Relaxed structures: Hf3SSe4Te

A uniaxial stress strained Hf3SSe4Te along [11-20]. Positive strain is tensile. Indices refer to the conventional cell of the ordered crystal (P3m1). The atoms and the rest of the lattice relaxed, so that the only stress is the imposed one.

Hf3SSe4Te (P3m1), relaxed in r2SCAN+D3(BJ):
{"group": "P3m1", "cell": {"a": 3.761, "c": 18.802}, "sites": [["Hf", "1b", "1/3", "2/3", 0.3211], ["Hf", "1b", "1/3", "2/3", 0.6756], ["Hf", "1b", "1/3", "2/3", 0.9928], ["S", "1a", 0, 0, 0.921], ["Se", "1a", 0, 0, 0.241], ["Se", "1a", 0, 0, 0.5929], ["Se", "1c", "2/3", "1/3", 0.0767], ["Se", "1c", "2/3", "1/3", 0.7582], ["Te", "1c", "2/3", "1/3", 0.4208]]}

Hf3SSe4Te (P3m1), relaxed in rVV10:
{"group": "P3m1", "cell": {"a": 3.802, "c": 18.776}, "sites": [["Hf", "1b", "1/3", "2/3", 0.3208], ["Hf", "1b", "1/3", "2/3", 0.676], ["Hf", "1b", "1/3", "2/3", 0.9922], ["S", "1a", 0, 0, 0.9196], ["Se", "1a", 0, 0, 0.239], ["Se", "1a", 0, 0, 0.5914], ["Se", "1c", "2/3", "1/3", 0.0781], ["Se", "1c", "2/3", "1/3", 0.7603], ["Te", "1c", "2/3", "1/3", 0.4225]]}

Hf3SSe4Te (P3m1), relaxed in HSE06+D3(BJ):
{"group": "P3m1", "cell": {"a": 3.711, "c": 18.091}, "sites": [["Hf", "1b", "1/3", "2/3", 0.3221], ["Hf", "1b", "1/3", "2/3", 0.6745], ["Hf", "1b", "1/3", "2/3", 0.993], ["S", "1a", 0, 0, 0.9175], ["Se", "1a", 0, 0, 0.2378], ["Se", "1a", 0, 0, 0.5876], ["Se", "1c", "2/3", "1/3", 0.0808], ["Se", "1c", "2/3", "1/3", 0.761], ["Te", "1c", "2/3", "1/3", 0.4257]]}

Hf3SSe4Te (P3m1), -1% uniaxial strain along [11-20], relaxed in r2SCAN+D3(BJ):
{"group": "Cm", "cell": {"a": 6.527, "b": 3.723, "c": 18.835, "beta": 90.21}, "sites": [["Hf", "2a", 0.0003, 0, 0.0072], ["Hf", "2a", 0.0003, 0, 0.6789], ["Hf", "2a", 0.4999, 0.5, 0.3244], ["S", "2a", 0.3333, 0, 0.0792], ["Se", "2a", 0.1666, 0.5, 0.9231], ["Se", "2a", 0.1667, 0.5, 0.2416], ["Se", "2a", 0.333, 0, 0.7592], ["Se", "2a", 0.3332, 0, 0.4073], ["Te", "2a", 0.1666, 0.5, 0.5791]]}

Hf3SSe4Te (P3m1), -1% uniaxial strain along [11-20], relaxed in rVV10:
{"group": "Cm", "cell": {"a": 6.598, "b": 3.764, "c": 18.82, "beta": 90.21}, "sites": [["Hf", "2a", 0.0001, 0, 0.6793], ["Hf", "2a", 0.0003, 0, 0.0078], ["Hf", "2a", 0.4999, 0.5, 0.3239], ["S", "2a", 0.3333, 0, 0.0806], ["Se", "2a", 0.1665, 0.5, 0.9217], ["Se", "2a", 0.1667, 0.5, 0.2395], ["Se", "2a", 0.3331, 0, 0.7613], ["Se", "2a", 0.3333, 0, 0.4087], ["Te", "2a", 0.1667, 0.5, 0.5773]]}

Hf3SSe4Te (P3m1), -1% uniaxial strain along [11-20], relaxed in HSE06+D3(BJ):
{"group": "Cm", "cell": {"a": 6.441, "b": 3.674, "c": 18.117, "beta": 90.23}, "sites": [["Hf", "2a", 0.0003, 0, 0.007], ["Hf", "2a", 0.0004, 0, 0.6778], ["Hf", "2a", 0.4999, 0.5, 0.3255], ["S", "2a", 0.3333, 0, 0.0828], ["Se", "2a", 0.1666, 0.5, 0.9189], ["Se", "2a", 0.1667, 0.5, 0.2387], ["Se", "2a", 0.3331, 0, 0.7625], ["Se", "2a", 0.3332, 0, 0.4126], ["Te", "2a", 0.1666, 0.5, 0.5741]]}

Hf3SSe4Te (P3m1), -0.5% uniaxial strain along [11-20], relaxed in r2SCAN+D3(BJ):
{"group": "Cm", "cell": {"a": 6.52, "b": 3.742, "c": 18.819, "beta": 90.1}, "sites": [["Hf", "2a", 0.0002, 0, 0.6789], ["Hf", "2a", 0.0002, 0, 0.0072], ["Hf", "2a", 0.4999, 0.5, 0.3244], ["S", "2a", 0.3334, 0, 0.0791], ["Se", "2a", 0.1667, 0.5, 0.2417], ["Se", "2a", 0.1667, 0.5, 0.9232], ["Se", "2a", 0.3332, 0, 0.7591], ["Se", "2a", 0.3332, 0, 0.4072], ["Te", "2a", 0.1666, 0.5, 0.5792]]}

Hf3SSe4Te (P3m1), -0.5% uniaxial strain along [11-20], relaxed in rVV10:
{"group": "Cm", "cell": {"a": 6.592, "b": 3.783, "c": 18.798, "beta": 90.11}, "sites": [["Hf", "2a", 0.0001, 0, 0.6792], ["Hf", "2a", 0.0002, 0, 0.0078], ["Hf", "2a", 0.4999, 0.5, 0.3239], ["S", "2a", 0.3334, 0, 0.0805], ["Se", "2a", 0.1666, 0.5, 0.9218], ["Se", "2a", 0.1667, 0.5, 0.2396], ["Se", "2a", 0.3332, 0, 0.7611], ["Se", "2a", 0.3333, 0, 0.4087], ["Te", "2a", 0.1667, 0.5, 0.5774]]}

Hf3SSe4Te (P3m1), -0.5% uniaxial strain along [11-20], relaxed in HSE06+D3(BJ):
{"group": "Cm", "cell": {"a": 6.435, "b": 3.693, "c": 18.103, "beta": 90.11}, "sites": [["Hf", "2a", 0.0002, 0, 0.007], ["Hf", "2a", 0.0002, 0, 0.6779], ["Hf", "2a", 0.4999, 0.5, 0.3255], ["S", "2a", 0.3333, 0, 0.0827], ["Se", "2a", 0.1666, 0.5, 0.9191], ["Se", "2a", 0.1667, 0.5, 0.2388], ["Se", "2a", 0.3332, 0, 0.7624], ["Se", "2a", 0.3333, 0, 0.4125], ["Te", "2a", 0.1666, 0.5, 0.5742]]}

Hf3SSe4Te (P3m1), +0.5% uniaxial strain along [11-20], relaxed in r2SCAN+D3(BJ):
{"group": "Cm", "cell": {"a": 6.508, "b": 3.779, "c": 18.786, "beta": 90.11}, "sites": [["Hf", "2a", 0, 0, 0.3244], ["Hf", "2a", 0, 0, 0.0072], ["Hf", "2a", 0.0001, 0, 0.6789], ["S", "2a", 0.1666, 0.5, 0.0789], ["Se", "2a", 0.1666, 0.5, 0.7589], ["Se", "2a", 0.1667, 0.5, 0.407], ["Se", "2a", 0.3332, 0, 0.9234], ["Se", "2a", 0.3334, 0, 0.2419], ["Te", "2a", 0.3333, 0, 0.5793]]}

Hf3SSe4Te (P3m1), +0.5% uniaxial strain along [11-20], relaxed in rVV10:
{"group": "Cm", "cell": {"a": 6.58, "b": 3.821, "c": 18.755, "beta": 90.11}, "sites": [["Hf", "2a", 0, 0, 0.324], ["Hf", "2a", 0.0001, 0, 0.6792], ["Hf", "2a", 0.0001, 0, 0.0078], ["S", "2a", 0.1666, 0.5, 0.0802], ["Se", "2a", 0.1665, 0.5, 0.7609], ["Se", "2a", 0.1667, 0.5, 0.4085], ["Se", "2a", 0.3332, 0, 0.922], ["Se", "2a", 0.3334, 0, 0.2398], ["Te", "2a", 0.3333, 0, 0.5776]]}

Hf3SSe4Te (P3m1), +0.5% uniaxial strain along [11-20], relaxed in HSE06+D3(BJ):
{"group": "Cm", "cell": {"a": 6.422, "b": 3.73, "c": 18.075, "beta": 90.11}, "sites": [["Hf", "2a", 0.0001, 0, 0.007], ["Hf", "2a", 0.0001, 0, 0.6779], ["Hf", "2a", 0.4999, 0.5, 0.3255], ["S", "2a", 0.1667, 0.5, 0.0824], ["Se", "2a", 0.1666, 0.5, 0.7622], ["Se", "2a", 0.1667, 0.5, 0.4122], ["Se", "2a", 0.3333, 0, 0.9193], ["Se", "2a", 0.3333, 0, 0.239], ["Te", "2a", 0.3333, 0, 0.5744]]}

Hf3SSe4Te (P3m1), +1% uniaxial strain along [11-20], relaxed in r2SCAN+D3(BJ):
{"group": "Cm", "cell": {"a": 6.501, "b": 3.798, "c": 18.768, "beta": 90.22}, "sites": [["Hf", "2a", 0.0002, 0, 0.0072], ["Hf", "2a", 0.0003, 0, 0.6789], ["Hf", "2a", 0.5, 0.5, 0.3244], ["S", "2a", 0.1666, 0.5, 0.0788], ["Se", "2a", 0.1665, 0.5, 0.7588], ["Se", "2a", 0.1667, 0.5, 0.4069], ["Se", "2a", 0.3332, 0, 0.9235], ["Se", "2a", 0.3334, 0, 0.242], ["Te", "2a", 0.3333, 0, 0.5794]]}

Hf3SSe4Te (P3m1), +1% uniaxial strain along [11-20], relaxed in rVV10:
{"group": "Cm", "cell": {"a": 6.573, "b": 3.84, "c": 18.734, "beta": 90.22}, "sites": [["Hf", "2a", 0.0002, 0, 0.6792], ["Hf", "2a", 0.0003, 0, 0.0078], ["Hf", "2a", 0.5, 0.5, 0.324], ["S", "2a", 0.1666, 0.5, 0.0801], ["Se", "2a", 0.1664, 0.5, 0.7608], ["Se", "2a", 0.1667, 0.5, 0.4084], ["Se", "2a", 0.3331, 0, 0.922], ["Se", "2a", 0.3334, 0, 0.2399], ["Te", "2a", 0.3332, 0, 0.5776]]}

Hf3SSe4Te (P3m1), +1% uniaxial strain along [11-20], relaxed in HSE06+D3(BJ):
{"group": "Cm", "cell": {"a": 6.416, "b": 3.748, "c": 18.059, "beta": 90.23}, "sites": [["Hf", "2a", 0.0002, 0, 0.0071], ["Hf", "2a", 0.0003, 0, 0.6779], ["Hf", "2a", 0.4999, 0.5, 0.3255], ["S", "2a", 0.1667, 0.5, 0.0823], ["Se", "2a", 0.1664, 0.5, 0.7621], ["Se", "2a", 0.1666, 0.5, 0.4121], ["Se", "2a", 0.3333, 0, 0.9194], ["Se", "2a", 0.3333, 0, 0.2391], ["Te", "2a", 0.3333, 0, 0.5745]]}

Hf3SSe4Te (P3m1), +1% uniaxial strain along [11-20], other dimensions held, relaxed in r2SCAN+D3(BJ):
{"group": "Cm", "cell": {"a": 6.514, "b": 3.798, "c": 18.803, "beta": 90.0}, "sites": [["Hf", "2a", 0, 0, 0.9928], ["Hf", "2a", 0.0001, 0, 0.3211], ["Hf", "2a", 0.0002, 0, 0.6756], ["S", "2a", 0.1659, 0.5, 0.9214], ["Se", "2a", 0.1656, 0.5, 0.2414], ["Se", "2a", 0.1662, 0.5, 0.5933], ["Se", "2a", 0.3338, 0, 0.0763], ["Se", "2a", 0.3343, 0, 0.7578], ["Te", "2a", 0.334, 0, 0.4204]]}

Hf3SSe4Te (P3m1), +1% uniaxial strain along [11-20], other dimensions held, relaxed in rVV10:
{"group": "Cm", "cell": {"a": 6.586, "b": 3.84, "c": 18.776, "beta": 90.0}, "sites": [["Hf", "2a", 0.0002, 0, 0.9922], ["Hf", "2a", 0.0003, 0, 0.676], ["Hf", "2a", 0.5, 0.5, 0.3208], ["S", "2a", 0.1659, 0.5, 0.9201], ["Se", "2a", 0.1655, 0.5, 0.2394], ["Se", "2a", 0.1663, 0.5, 0.5918], ["Se", "2a", 0.3338, 0, 0.0778], ["Se", "2a", 0.3344, 0, 0.7598], ["Te", "2a", 0.3338, 0, 0.4221]]}

Hf3SSe4Te (P3m1), +1% uniaxial strain along [11-20], other dimensions held, relaxed in HSE06+D3(BJ):
{"group": "Cm", "cell": {"a": 6.428, "b": 3.748, "c": 18.096, "beta": 90.0}, "sites": [["Hf", "2a", 0, 0, 0.9929], ["Hf", "2a", 0.0003, 0, 0.6745], ["Hf", "2a", 0.5, 0.5, 0.3221], ["S", "2a", 0.1659, 0.5, 0.9179], ["Se", "2a", 0.1655, 0.5, 0.2382], ["Se", "2a", 0.1662, 0.5, 0.5881], ["Se", "2a", 0.3339, 0, 0.0804], ["Se", "2a", 0.3344, 0, 0.7606], ["Te", "2a", 0.3339, 0, 0.4253]]}
